Cubic Cs2TaBiO6 from first principles

This crystal was derived from K2TaBiO6 (Fm-3m) by replacing K by Cs.

We optimised the atoms and lattice with plane-wave r2SCAN in VASP, keeping the symmetry. We then ran LAK (VASP) on the result. For comparison we relaxed it with PBEsol (Quantum ESPRESSO) and the machine-learned potential MACE-MPA-0.

Computing times, on virtual CPUs of a shared AMD EPYC server
Method | k-points | One run
r2SCAN (VASP) | 7×7×7 | not given
r2SCAN (GPAW) | 7×7×7 | 8.4 min on 8 CPUs
PBEsol (Quantum ESPRESSO) | 7×7×7 | not given
LAK (VASP) | 7×7×7 | not given
MS1 (VASP) | 7×7×7 | not given
HSE06 (VASP) | 6×6×6 | not given
MACE-MPA-0 | n/a | under 1 s on 1 CPU
One run is the wall time to compute the 10-atom cell from scratch, at fixed geometry with those k-points, plus any analysis of its bands, orbitals and charges, which differs between methods. HSE06 (VASP) takes its exact exchange from every second k-point along each axis.

The density of states is a broadened average over interpolated bands, and can be 20% or more from the value at the Fermi level itself.

{"space_group": "Fm-3m (No. 225)", "abc_angstrom": [8.43, 8.43, 8.43], "angles": [90, 90, 90], "sites": [["O", "24e", 0, 0, 0.2603], ["Cs", "8c", 0.25, 0.25, 0.25], ["Ta", "4b", 0, 0, 0.5], ["Bi", "4a", 0, 0, 0]]}

Property | Method and value
Formation energy (eV/atom) | r2SCAN gives −1.883, PBEsol gives −1.773, MACE-MPA-0 gives −1.832
Volume per atom (Å³) | r2SCAN gives 14.98, PBEsol gives 14.85, MACE-MPA-0 gives 16.07
Bulk modulus (GPa) | MACE-MPA-0 gives 47
Density of states at E_F (states/eV per atom) | r2SCAN gives 0.38, PBEsol gives 0.56, LAK gives 0.31

It has no band gap in r2SCAN, and the states at the Fermi level are mainly O p.

At 0 K, MACE-MPA-0 finds no imaginary vibration in a supercell of 80 atoms.